Tetragonal Sc2Zn from first principles

This crystal was derived from Hf2Zn (I4/mmm) by replacing Hf by Sc.

Method
The geometry is from r2SCAN (our DFT code, 500 eV cutoff) under symmetry constraints. Values from PBEsol (our DFT code) follow a separate relaxation.

Computing times, on virtual CPUs of a shared AMD EPYC server
Method | k-points | One run
r2SCAN (our DFT code) | 12×12×12 | 31 s on 1 CPU
PBEsol (our DFT code) | 12×12×12 | 20 s on 1 CPU
TPSS (VASP) | 12×12×12 | not given
OFR2 (VASP) | 12×12×12 | not given
HSE06 (our DFT code) | 10×10×10 | 64 s on 6 CPUs
One run is the wall time to compute the 3-atom cell from scratch, at fixed geometry with those k-points, plus any analysis of its bands, orbitals and charges, which differs between methods.

The plasma energy is the unscreened one, from the bands' slopes on the Fermi surface, which was sampled on a fine grid of its own, and not on the k-mesh. It is not the plasmon's energy, which is shifted by transitions between bands. Among metals that have been measured, Drude fits to optical data mostly come within 10% of such values for simple and noble metals. They are up to about 40% lower for transition metals and their compounds, and lower still for strongly correlated ones. The mean over directions is a root mean square. The resistivity is only the part that phonons cause in a perfect, ordered crystal, by the Boltzmann equation with harmonic phonons and no thermal expansion. In tests, half of 74 compounds measured 1.1 to 2 times r2SCAN's value, or 1.2 to 2.1 times PBEsol's, in part from their defects. A quarter measured more, carbides often several times as much, and a few about a third less than was computed. With a mean free path under about 3 nm a real metal's resistivity begins to saturate. That is left out, and may be why PBEsol puts titanium's and vanadium's about 25% high. Vanadium's is 60% high in r2SCAN, which makes its coupling too strong. The mean over directions is the inverse of the mean conductivity, and is near a polycrystal's value.

Structure
data_Sc2Zn
_symmetry_space_group_name_H-M 'I4/mmm'
_symmetry_Int_Tables_number 139
_cell_length_a 3.291
_cell_length_b 3.291
_cell_length_c 11.561
_cell_angle_alpha 90
_cell_angle_beta 90
_cell_angle_gamma 90
loop_
_atom_site_label
_atom_site_fract_x
_atom_site_fract_y
_atom_site_fract_z
Zn1 0 0 0
Sc1 0 0 0.3549

Stability
At 0 K, r2SCAN finds no imaginary vibration in a supercell of 192 atoms.

Properties
Formation energy (eV/atom): r2SCAN gives −0.252, PBEsol gives −0.223
Volume per atom (Å³): r2SCAN gives 20.87, PBEsol gives 20.12
Resistivity from phonons at 300 K (mean over directions), in μΩ cm: r2SCAN gives 68.4, PBEsol gives 81.6
Drude plasma energy (mean over directions), in eV: r2SCAN gives 2.82, PBEsol gives 2.68

It has no band gap in r2SCAN, and the states at the Fermi level are mainly Sc d. It has none in HSE06 either.